Relaxed structures: C12H12Cl4CuN2

In C12H12Cl4CuN2, every Cu atom was replaced by Ag or Au. Each began in the structure of C12H12Cl4CuN2, and the atoms and the lattice relaxed within its symmetry.

C12H12Cl4AgN2 (P-1), relaxed in rVV10:
{"group": "P-1", "cell": {"a": 6.754, "b": 7.331, "c": 8.388, "alpha": 68.13, "beta": 71.33, "gamma": 73.5}, "sites": [["Ag", "1h", 0.5, 0.5, 0.5], ["C", "2i", 0.0481, 0.4043, 0.0338], ["C", "2i", 0.1177, 0.299, 0.7629], ["C", "2i", 0.1316, 0.2583, 0.9381], ["C", "2i", 0.1982, 0.1502, 0.6827], ["C", "2i", 0.2289, 0.0639, 0.025], ["C", "2i", 0.3087, 0.9204, 0.9389], ["Cl", "2i", 0.2172, 0.8096, 0.4874], ["Cl", "2i", 0.41, 0.4491, 0.2563], ["H", "2i", 0.0391, 0.4434, 0.6903], ["H", "2i", 0.0661, 0.3495, 0.1695], ["H", "2i", 0.1894, 0.1701, 0.5501], ["H", "2i", 0.2391, 0.0226, 0.1617], ["H", "2i", 0.3498, 0.8558, 0.7107], ["H", "2i", 0.3831, 0.7673, 0.9996], ["N", "2i", 0.2916, 0.967, 0.7714]]}

C12H12Cl4AuN2 (P-1), relaxed in rVV10:
{"group": "P-1", "cell": {"a": 6.797, "b": 7.376, "c": 8.334, "alpha": 68.46, "beta": 71.68, "gamma": 73.41}, "sites": [["Au", "1h", 0.5, 0.5, 0.5], ["C", "2i", 0.0473, 0.4049, 0.0345], ["C", "2i", 0.1152, 0.2971, 0.7638], ["C", "2i", 0.1297, 0.2583, 0.9395], ["C", "2i", 0.1955, 0.1485, 0.6837], ["C", "2i", 0.2275, 0.0657, 0.027], ["C", "2i", 0.307, 0.9222, 0.9411], ["Cl", "2i", 0.2158, 0.8078, 0.4888], ["Cl", "2i", 0.4114, 0.4492, 0.257], ["H", "2i", 0.037, 0.4403, 0.6905], ["H", "2i", 0.0648, 0.3517, 0.171], ["H", "2i", 0.1865, 0.1671, 0.5506], ["H", "2i", 0.2384, 0.026, 0.164], ["H", "2i", 0.3462, 0.8564, 0.712], ["H", "2i", 0.3815, 0.7705, 0.0022], ["N", "2i", 0.2892, 0.9672, 0.7729]]}

C12H12Cl4AgN2 (P-1), held on the lattice of C12H12Cl4CuN2, relaxed in r2SCAN+D3(BJ):
{"group": "P-1", "cell": {"a": 6.72, "b": 7.13, "c": 8.159, "alpha": 70.06, "beta": 73.46, "gamma": 76.83}, "sites": [["Ag", "1h", 0.5, 0.5, 0.5], ["C", "2i", 0.0447, 0.4057, 0.036], ["C", "2i", 0.1196, 0.292, 0.7623], ["C", "2i", 0.1308, 0.258, 0.9398], ["C", "2i", 0.2021, 0.1413, 0.6826], ["C", "2i", 0.2262, 0.0689, 0.0295], ["C", "2i", 0.3066, 0.9232, 0.9437], ["Cl", "2i", 0.2268, 0.796, 0.4841], ["Cl", "2i", 0.4116, 0.4417, 0.2525], ["H", "2i", 0.0425, 0.432, 0.6875], ["H", "2i", 0.055, 0.3548, 0.1749], ["H", "2i", 0.1966, 0.1552, 0.5481], ["H", "2i", 0.2346, 0.0336, 0.1676], ["H", "2i", 0.3518, 0.8511, 0.7135], ["H", "2i", 0.379, 0.773, 0.006], ["N", "2i", 0.2928, 0.9633, 0.7742]]}

C12H12Cl4AgN2 (P-1), held on the lattice of C12H12Cl4CuN2, relaxed in rVV10:
{"group": "P-1", "cell": {"a": 6.761, "b": 7.146, "c": 8.184, "alpha": 69.5, "beta": 73.73, "gamma": 77.09}, "sites": [["Ag", "1h", 0.5, 0.5, 0.5], ["C", "2i", 0.046, 0.4054, 0.0361], ["C", "2i", 0.1181, 0.2932, 0.7621], ["C", "2i", 0.131, 0.2581, 0.9403], ["C", "2i", 0.2008, 0.1434, 0.682], ["C", "2i", 0.228, 0.068, 0.0305], ["C", "2i", 0.3087, 0.9228, 0.9448], ["Cl", "2i", 0.2218, 0.7984, 0.4851], ["Cl", "2i", 0.41, 0.4419, 0.2497], ["H", "2i", 0.039, 0.4337, 0.6873], ["H", "2i", 0.0591, 0.3538, 0.1753], ["H", "2i", 0.194, 0.1586, 0.5469], ["H", "2i", 0.2373, 0.0313, 0.1695], ["H", "2i", 0.3532, 0.852, 0.7132], ["H", "2i", 0.3818, 0.7719, 0.0079], ["N", "2i", 0.2938, 0.9643, 0.774]]}
